Crystal record: Sr2TeI2 (R-3m)

This crystal was built from Sr2TeBr2 (R-3m) by replacing Br by I.

We optimised the atoms and lattice with plane-wave HSE06+D3 in VASP, keeping the symmetry. For comparison we relaxed it with r2SCAN+D3(BJ) (VASP), the machine-learned potential MACE-MPA-0+D3(BJ) and r2SCAN+rVV10 (VASP).

Computing times, on virtual CPUs of a shared Intel Xeon server
Method | k-points | One run
HSE06+D3 (VASP) | 3×3×3 | 4.3 min on 1 CPU
r2SCAN+D3(BJ) (VASP) | 6×6×6 | 3 min on 1 CPU
r2SCAN+rVV10 (VASP) | 6×6×6 | 3.5 min on 2 CPUs
SCAN+rVV10 (VASP) | 6×6×6 | 4.5 min on 1 CPU
DD-PBE0 (VASP) | 4×4×4 | 2.4 min on 8 CPUs
HSE06+BSE (VASP) | 6×6×6 | 33 min on 16 CPUs
MACE-MPA-0+D3(BJ) | n/a | under 1 s on 1 CPU
One run is the wall time to compute the 5-atom cell from scratch, at fixed geometry with those k-points, plus any analysis of its bands, orbitals and charges, which differs between methods. One run of DD-PBE0 (VASP) leaves out the run for its permittivity. Semilocal runs correct the energies, forces and stresses of HSE06+D3 (VASP) for a coarse k-mesh, and a single run's time leaves them out. The time of a method with +BSE in its name includes its semilocal bands and screening, but not the run whose gap it borrows.

Spin-orbit coupling is left out of the properties listed below, though the crystal holds I and Te. The formation energy's elemental references include the I2 molecule. HSE06+D3 (VASP): In tests on layered crystals, this functional mostly had a layer's own lattice within 1%, but put the layers 2 to 3% too far apart. The HSE06+D3 k-mesh is coarse, which can put its gap about 0.1 eV off.

The crystal is trigonal (R-3m). Its primitive cell in POSCAR format:
Sr2TeI2
1.0
2.3765 4.1162 0
-2.3765 4.1162 0
0 -2.7441 10.9603
I Sr Te
2 2 1
Direct
0.2204 0.2204 0.6611
0.7796 0.7796 0.3389
0.3919 0.3919 0.1756
0.6081 0.6081 0.8244
0 0 0

Sr has 3 I at 3.28 and 3 Te at 3.35 Å.

Property | HSE06+D3 | r2SCAN+D3(BJ) | MACE-MPA-0+D3(BJ) | r2SCAN+rVV10
Band gap (eV) | 3.63 | 3.18 | n/a | 3.13
Formation energy (eV/atom) | n/a | −2.141 | −1.926 | −2.130
Volume per atom (Å³) | 42.88 | 42.15 | 40.74 | 42.14
Bulk modulus (GPa) | 13 | 16 | 21 | n/a
Harmonic-mean electron mass (m_e) | n/a | 0.630 | n/a | 0.619
Harmonic-mean hole mass (m_e) | n/a | 0.68 | n/a | 0.67
Shear modulus (GPa) | 7 | 9 | 10 | n/a
Highest TO phonon at Γ (cm⁻¹) | n/a | n/a | 150 | n/a

In HSE06+D3 the gap is indirect; the valence edge is mainly Te p. Excitons were added by the Bethe-Salpeter equation (HSE06+BSE, in VASP), on PBEsol bands moved rigidly to the gap of HSE06+D3. In tests, such excitons' binding energies lay up to 35% above those of published calculations. The ions are held still. In a polar crystal their screening weakens the real binding, at times severalfold if it is well under 1 eV. The equation's k-mesh and limited bands can put its refractive index 5% off, or 10% near the absorption edge. HSE06's gap is often 1 to 3 eV too narrow in a wide-gap crystal, and about 1 eV in a thin film, which puts the excitons too low by as much, and an index up to 15% too high. In HSE06+BSE, the lowest direct exciton's binding energy is 0.70 eV, the lowest bright exciton's energy is 3.46 eV and the mean refractive index at 589 nm is 2.33. The binding energy counts from the smallest direct gap, and that exciton is dark or weak.

At 0 K, rev-vdW-DF2 in the program VASP finds no imaginary vibration at the zone centre.